Relaxed structures: CrAu12In3

One point defect at a time was put into CrAu12In3: In vacancy (site 1 of 2); Au vacancy (site 4 of 5); O interstitial. The perfect cell has 32 atoms. Its lattice was held, and the atoms relaxed.

CrAu12In3 (P4/mmm), spin-polarized, relaxed in r2SCAN:
{"group": "P4/mmm", "cell": {"a": 4.187, "c": 16.485}, "sites": [["Au", "1c", 0.5, 0.5, 0], ["Au", "1d", 0.5, 0.5, 0.5], ["Au", "2h", 0.5, 0.5, 0.2475], ["Au", "4i", 0, 0.5, 0.1195], ["Au", "4i", 0, 0.5, 0.3734], ["Cr", "1a", 0, 0, 0], ["In", "1b", 0, 0, 0.5], ["In", "2g", 0, 0, 0.2455]]}

CrAu12In3 (P4/mmm), spin-polarized, relaxed in PBEsol:
{"group": "P4/mmm", "cell": {"a": 4.143, "c": 16.366}, "sites": [["Au", "1c", 0.5, 0.5, 0], ["Au", "1d", 0.5, 0.5, 0.5], ["Au", "2h", 0.5, 0.5, 0.2465], ["Au", "4i", 0, 0.5, 0.1187], ["Au", "4i", 0, 0.5, 0.373], ["Cr", "1a", 0, 0, 0], ["In", "1b", 0, 0, 0.5], ["In", "2g", 0, 0, 0.2451]]}

A neutral In vacancy (site 1 of 2) in CrAu12In3 (P4/mmm), 32-atom cell, spin-polarized, relaxed in r2SCAN:
{"group": "I4/mmm", "cell": {"a": 5.922, "c": 32.97}, "sites": [["Au", "4c", 0, 0.5, 0], ["Au", "4d", 0, 0.5, 0.25], ["Au", "8g", 0, 0.5, 0.124], ["Au", "16m", 0.2447, 0.2447, 0.0606], ["Au", "16m", 0.2497, 0.2497, 0.1895], ["Cr", "4e", 0, 0, 0.2501], ["In", "2b", 0, 0, 0.5], ["In", "4e", 0, 0, 0.1257], ["In", "4e", 0, 0, 0.3744]]}

A neutral In vacancy (site 1 of 2) in CrAu12In3 (P4/mmm), 32-atom cell, spin-polarized, relaxed in PBEsol:
{"group": "I4/mmm", "cell": {"a": 5.86, "c": 32.733}, "sites": [["Au", "4c", 0, 0.5, 0], ["Au", "4d", 0, 0.5, 0.25], ["Au", "8g", 0, 0.5, 0.1245], ["Au", "16m", 0.2448, 0.2448, 0.0608], ["Au", "16m", 0.25, 0.25, 0.1899], ["Cr", "4e", 0, 0, 0.25], ["In", "2b", 0, 0, 0.5], ["In", "4e", 0, 0, 0.126], ["In", "4e", 0, 0, 0.3745]]}

A neutral Au vacancy (site 4 of 5) in CrAu12In3 (P4/mmm), 32-atom cell, spin-polarized, relaxed in r2SCAN:
31
Lattice="-4.1874 4.1874 0 -4.1874 -4.1874 0 4.1874 0 16.485" pbc="T T T"
Cr -4.187 -4.167 0.061
Au -6.246 -2.094 0.072
Au -2.129 -2.094 0.072
Cr -4.187 -0.02 0.061
Au -6.281 0 1.977
Au -2.094 0 1.977
Au -4.187 2.094 1.974
Au -2.124 -2.094 4.015
In -4.187 -0.078 3.956
In 0 0.078 3.956
Au -2.064 2.094 4.015
Au -4.187 -2.094 6.128
Au -6.281 0 6.119
Au -2.094 0 6.119
Au -4.187 2.094 6.095
Au -2.112 -2.094 8.231
In -4.187 0.004 8.217
In 0 -0.004 8.217
Au -2.075 2.094 8.231
Au 0 -2.094 10.286
Au -2.094 0 10.332
Au 2.094 0 10.332
Au 0 2.094 10.376
Au -2.045 -2.094 12.431
Au -2.143 2.094 12.431
In -4.187 -0.005 12.458
In 0 0.005 12.458
Au 0 2.094 14.504
Au 0 -2.094 14.589
Au -2.094 0 14.575
Au 2.094 0 14.575

A neutral Au vacancy (site 4 of 5) in CrAu12In3 (P4/mmm), 32-atom cell, spin-polarized, relaxed in PBEsol:
31
Lattice="-4.1434 4.1434 0 -4.1434 -4.1434 0 4.1434 0 16.3663" pbc="T T T"
Cr -4.143 -4.128 0.055
Au -6.164 -2.072 0.072
Au -2.123 -2.072 0.072
Cr -4.143 -0.015 0.055
Au -4.143 2.072 1.933
Au -6.215 0 1.95
Au -2.072 0 1.95
In -4.143 -0.092 3.913
In 0 0.092 3.913
Au -2.066 -2.072 3.982
Au -2.077 2.072 3.982
Au -4.143 -2.072 6.071
Au -6.215 0 6.059
Au -2.072 0 6.059
Au -4.143 2.072 6.067
Au -2.085 -2.072 8.168
In -4.143 0.003 8.16
In 0 -0.003 8.16
Au -2.058 2.072 8.168
Au 0 -2.072 10.234
Au -2.072 0 10.267
Au 2.072 0 10.267
Au 0 2.072 10.286
Au -2.04 -2.072 12.358
In -4.143 -0.007 12.375
In 0 0.007 12.375
Au -2.104 2.072 12.358
Au 0 2.072 14.436
Au 0 -2.072 14.482
Au -2.072 0 14.481
Au 2.072 0 14.481

A neutral O interstitial in CrAu12In3 (P4/mmm), 32-atom cell, spin-polarized, relaxed in r2SCAN:
33
Lattice="-4.1874 4.1874 0 -4.1874 -4.1874 0 4.1874 0 16.485" pbc="T T T"
Au -2.157 -2.096 0.004
Cr -4.247 0 0.002
Cr -0.067 0 0.002
Au -2.157 2.096 0.004
Au -4.251 -2.094 1.932
Au -6.345 0 1.932
Au -2.157 0 1.9
Au -4.251 2.094 1.932
Au -2.157 -2.047 3.959
In -4.252 0 3.951
In -0.062 0 3.951
Au -2.157 2.047 3.959
Au -6.345 0 5.801
Au -2.157 0 5.905
Au -4.251 -2.094 6.191
Au -4.251 2.094 6.191
Au -2.157 -1.759 8.199
In -4.265 0 8.174
In -0.049 0 8.174
Au -2.157 1.759 8.199
O 2.03 0 8.521
Au -0.063 -2.094 10.253
Au -0.063 2.094 10.253
Au -2.157 0 10.478
Au 2.03 0 10.807
Au -2.157 -2.005 12.521
In -4.225 0 12.525
In -0.089 0 12.525
Au -2.157 2.005 12.521
Au -0.063 -2.094 14.558
Au -2.157 0 14.596
Au 2.03 0 14.555
Au -0.063 2.094 14.558

A neutral O interstitial in CrAu12In3 (P4/mmm), 32-atom cell, spin-polarized, relaxed in PBEsol:
33
Lattice="-4.1434 4.1434 0 -4.1434 -4.1434 0 4.1434 0 16.3663" pbc="T T T"
Au -2.134 -2.069 0.004
Cr -4.199 0 0.002
Cr -0.07 0 0.002
Au -2.134 2.069 0.004
Au -4.206 -2.072 1.905
Au -6.278 0 1.905
Au -2.134 0 1.887
Au -4.206 2.072 1.905
Au -2.134 -2.038 3.924
In -4.213 0 3.922
In -0.056 0 3.922
Au -2.134 2.038 3.924
Au -6.278 0 5.804
Au -2.134 0 5.869
Au -4.206 -2.072 6.107
Au -4.206 2.072 6.107
Au -2.134 -1.789 8.11
In -4.193 0 8.113
In -0.076 0 8.113
Au -2.134 1.789 8.11
O 2.009 0 8.515
Au -0.063 -2.072 10.2
Au -0.063 2.072 10.2
Au -2.134 0 10.368
Au 2.009 0 10.737
Au -2.134 -1.984 12.444
In -4.174 0 12.435
In -0.095 0 12.435
Au -2.134 1.984 12.444
Au 2.009 0 14.449
Au -0.063 -2.072 14.47
Au -2.134 0 14.502
Au -0.063 2.072 14.47
